EuIn2Bi2 (P-3m1)

The starting structure is that of EuMg2Bi2 (P-3m1), with Mg replaced by In.

How was it computed?
PBEsol: plane-wave DFT, gave the structure
PET-OMat-S: machine-learned potential, relaxed for itself
r2SCAN: meta-GGA DFT, at the PBEsol geometry

Computing times, on virtual CPUs of a shared Intel Xeon (Granite Rapids) server
Method | k-points | One run
PBEsol | 8×8×6 | 58 s on 6 CPUs
r2SCAN | 8×8×6 | 2.4 min on 2 CPUs
PET-OMat-S | n/a | under 1 s on 1 CPU
One run is the wall time to compute the 5-atom cell from scratch, at fixed geometry with those k-points, plus any analysis of its bands, orbitals and charges, which differs between methods.

The density of states is a broadened average over interpolated bands, and can be 20% or more from the value at the Fermi level itself. The orbitals' densities at the program's own Fermi level add up to more than the PBEsol density of states. Two such values in three are over 10% too low, and some by half. PBEsol: This metal's shear constants change too much with the k-mesh or smearing to give. PBEsol: Without U the 4f levels lie too near the Fermi level. r2SCAN: Without U the 4f levels lie too near the Fermi level. Bulk EuIn2Bi2 was computed with parallel spins. At its relaxed geometry under PBEsol, the lower of two antiparallel starts ends within 15 meV per magnetic atom, so the true order is left open.

Where are the atoms?
The crystal is trigonal, P-3m1 (No. 164), with a = 5.301 Å, c = 6.519 Å. Its sites are In 2d (1/3, 2/3, 0.263); Eu 1a (0, 0, 0); Bi 2d (2/3, 1/3, 0.268).

What is known of its stability?
At 0 K, PET-OMat-S finds no imaginary vibration in a supercell of 40 atoms.

What does the calculation predict?
Property | PBEsol | PET-OMat-S | r2SCAN
Formation energy (eV/atom) | −0.298 | −0.302 | n/a
Spin moment per atom (μB) | 1.41 | n/a | 1.43
Volume per atom (Å³) | 31.74 | 34.63 | n/a
Bulk modulus (GPa) | 38 | 29 | n/a
Density of states at E_F (states/eV per atom) | 0.53 | n/a | 0.36
Highest phonon at Γ (cm⁻¹) | 117 | 103 | n/a

It has no band gap in PBEsol.